Relaxed structures: CaCrF6

One point defect at a time was put into CaCrF6: F vacancy; Ca vacancy; Ca-on-Cr antisite. The perfect cell has 32 atoms. Its lattice was held, and the atoms relaxed.

A neutral F vacancy in CaCrF6 (R-3), 32-atom cell, spin-polarized, relaxed in r2SCAN:
31
Lattice="5.2797 -3.0482 4.745 0 6.0965 4.745 -5.2797 -3.0482 4.745" pbc="T T T"
F -1.238 -1.693 3.37
F 2.067 -0.103 3.415
F -1.043 1.798 3.491
Ca 0.071 -2.928 4.735
Ca 5.222 -3.042 4.758
Ca -2.734 1.278 4.875
F 0.958 1.275 5.915
F 3.397 -3.418 6.033
F -1.74 -3.228 6.044
F -2.11 3.115 5.968
F -4.767 -1.344 6.12
F 0.853 -1.307 6.085
F -1.509 -0.062 6.129
F 3.665 0.128 6.128
F 1.215 4.766 6.053
Cr 0.079 0.091 6.992
Cr -2.57 -4.486 7.093
Cr 5.143 -0.024 7.207
F -0.407 1.457 8.119
F -3.551 3.271 8.121
F -1.091 -4.594 8.159
F 1.892 -3.299 8.168
F -3.909 -0.151 8.24
F 1.891 3.413 8.161
F 4.505 1.321 8.256
F -0.394 -1.084 8.354
Ca -2.444 -1.425 9.397
F 1.1 1.575 10.732
F -1.916 0.292 10.757
F 0.723 -1.833 10.89
Cr 2.554 1.441 11.812

A neutral F vacancy in CaCrF6 (R-3), 32-atom cell, spin-polarized, relaxed in PBEsol:
31
Lattice="5.5768 -3.2197 4.6867 0 6.4395 4.6867 -5.5768 -3.2197 4.6867" pbc="T T T"
F -1.362 -1.982 3.356
F 2.417 -0.095 3.356
F -1.143 2.211 3.468
Ca 0.015 -3.157 4.678
Ca -2.714 1.441 4.814
F 3.797 -3.828 5.897
F -1.742 -3.716 5.927
F 1.078 1.003 5.936
F -2.48 3.321 5.948
F -5.28 -1.457 6.028
F -1.534 0.088 6.038
F 4.054 0.38 6.016
F 1.343 5.26 5.958
F 0.576 -1.504 6.141
Cr -2.786 -4.77 7
Cr -0.015 -0.004 6.992
Cr 5.52 0.005 7.047
F -1.342 -5.148 8.046
F 2.391 -3.341 8.017
F -4.166 -0.372 8.081
F -0.26 1.454 8.061
F 5.174 1.472 8.06
F -3.856 3.811 8.089
F 1.746 3.843 8.079
F -0.766 -1.042 8.295
Ca -2.739 -1.556 9.34
Ca -0.031 -6.41 9.353
F 1.005 -2.193 10.611
F -2.407 0.219 10.638
F 1.309 1.956 10.617
Cr 2.756 1.599 11.676

A neutral Ca vacancy in CaCrF6 (R-3), 32-atom cell, spin-polarized, relaxed in r2SCAN:
{"group": "R-3", "cell": {"a": 10.559, "c": 14.235}, "sites": [["Ca", "9e", 0, 0.5, 0], ["Cr", "3b", 0, 0, 0.5], ["Cr", "9d", 0, 0.5, 0.5], ["F", "18f", 0.0106, 0.1457, 0.4256], ["F", "18f", 0.0112, 0.6466, 0.4272], ["F", "18f", 0.0215, 0.1987, 0.7578], ["F", "18f", 0.0396, 0.8445, 0.903]]}

A neutral Ca vacancy in CaCrF6 (R-3), 32-atom cell, spin-polarized, relaxed in PBEsol:
{"group": "R-3", "cell": {"a": 11.154, "c": 14.06}, "sites": [["Ca", "9e", 0, 0.5, 0], ["Cr", "3b", 0, 0, 0.5], ["Cr", "9d", 0, 0.5, 0.5], ["F", "18f", 0.0166, 0.7217, 0.7602], ["F", "18f", 0.0197, 0.2233, 0.7571], ["F", "18f", 0.0373, 0.1477, 0.4253], ["F", "18f", 0.0641, 0.8706, 0.9042]]}
